Sc3Bi2S (Immm)

This crystal was built from Sc3As2S (Immm) by replacing As by Bi.

Method
r2SCAN: meta-GGA DFT (our DFT code), gave the structure
HSE06: hybrid DFT (our DFT code), relaxed for itself
PBEsol: plane-wave DFT (our DFT code), relaxed for itself
PET-OMAD-S: machine-learned potential, relaxed for itself

Computing times, on virtual CPUs of a shared AMD EPYC server
Method | k-points | One run
r2SCAN (our DFT code) | 10×10×10 | 1.9 min on 1 CPU
r2SCAN (VASP) | 10×10×10 | not given
PBEsol (our DFT code) | 10×10×10 | 72 s on 1 CPU
TPSS (VASP) | 10×10×10 | not given
HSE06 (our DFT code) | 8×8×8 | 98 s on 8 CPUs
PET-OMAD-S | n/a | under 1 s on 1 CPU
One run is the wall time to compute the 6-atom cell from scratch, at fixed geometry with those k-points, plus any analysis of its bands, orbitals and charges, which differs between methods.

The formation energy's elemental references include the S8 molecule. HSE06 tends to make a metal's bands too wide and its moments too large, so a GGA is often nearer to measurement. The density of states is a broadened average over interpolated bands, and can be 20% or more from the value at the Fermi level itself.

Properties
Property | r2SCAN | HSE06 | PBEsol | PET-OMAD-S
Formation energy (eV/atom) | −1.194 | −1.162 | −1.080 | −1.092
Volume per atom (Å³) | 23.92 | 23.70 | 23.04 | 23.03
Bulk modulus (GPa) | n/a | n/a | 74 | 72
Density of states at E_F (states/eV per atom) | 0.41 | 0.32 | 0.45 | n/a
Shear modulus (GPa) | n/a | n/a | 39 | 23
Debye temperature from elasticity (K) | n/a | n/a | 274 | 214
Highest phonon at Γ (cm⁻¹) | 278 | 285 | 298 | 292

It has no band gap in r2SCAN, and the states at the Fermi level are mainly Sc d. It has none in HSE06 either.

Stability
At 0 K, r2SCAN finds no imaginary vibration at the zone centre.

Structure
The crystal is orthorhombic (Immm). Its primitive cell in fractional coordinates:
a, b, c = 3.993, 5.83, 7.106 Å; α, β, γ = 114.22°, 106.32°, 90°
S 0 0.5 0
Sc 0 0 0
Sc 0.6427 0.6427 0.2853
Sc 0.3573 0.3573 0.7147
Bi 0.3256 0.8256 0.6511
Bi 0.6744 0.1744 0.3489